Crystal record: RuAgRh2 (P3m1)

RuAgRh2 was derived from RuAgCu2 (P3m1; itself made from Cu by substitution) by replacing Cu by Rh.

Method
Structure relaxed by PBEsol in our DFT code. Relaxed separately: the machine-learned potential SevenNet-0.

Computing times, on virtual CPUs of a shared Intel Xeon (Granite Rapids) server
Method | k-points | One run
PBEsol (our DFT code) | 17×17×5 | 60 s on 1 CPU
r2SCAN (our DFT code) | 17×17×5 | 76 s on 1 CPU
SevenNet-0 | n/a | under 1 s on 1 CPU
One run is the wall time to compute the 4-atom cell from scratch, at fixed geometry with those k-points, plus any analysis of its bands, orbitals and charges, which differs between methods.

The plasma energy is the unscreened one, from the bands' slopes on the Fermi surface, which was sampled on a fine grid of its own, and not on the k-mesh. It is not the plasmon's energy, which is shifted by transitions between bands. Among metals that have been measured, Drude fits to optical data mostly come within 10% of such values for simple and noble metals. They are up to about 40% lower for transition metals and their compounds, and lower still for strongly correlated ones. The mean over directions is a root mean square. The resistivity is only the part that phonons cause in a perfect, ordered crystal, by the Boltzmann equation with harmonic phonons and no thermal expansion. In tests, half of 39 compounds measured 1.2 to 2 times PBEsol's, in part from their defects. A third measured more, carbides often several times as much, and a few somewhat less. The mean over directions is the inverse of the mean conductivity, and is near a polycrystal's value.

Structure
{"space_group": "P3m1 (No. 156)", "abc_angstrom": [2.709, 2.709, 8.966], "angles": [90, 90, 120], "sites": [["Rh", "1b", 0.3333, 0.6667, 0.6377], ["Rh", "1c", 0.6667, 0.3333, 0.8797], ["Ru", "1b", 0.3333, 0.6667, 0.1082], ["Ag", "1c", 0.6667, 0.3333, 0.3743]]}

Properties
Property | PBEsol | SevenNet-0
Formation energy (eV/atom) | 0.209 | 0.229
Volume per atom (Å³) | 14.25 | 15.07
Resistivity from phonons at 300 K (mean over directions), in μΩ cm | 19.4 | n/a
Drude plasma energy (mean over directions), in eV | 5.83 | n/a

It has no band gap in PBEsol, and the states at the Fermi level are mainly Rh d and Ru d. Local-orbital vdW-DF2 in the program SIESTA disagrees on the volume per atom, giving 16.43 Å³.

Stability
At 0 K, PBEsol finds no imaginary vibration in a supercell of 128 atoms, though SevenNet-0 finds it unstable, with imaginary vibration in a supercell of 64 atoms (down to 42i cm⁻¹). In PBEsol it is unstable against its elements.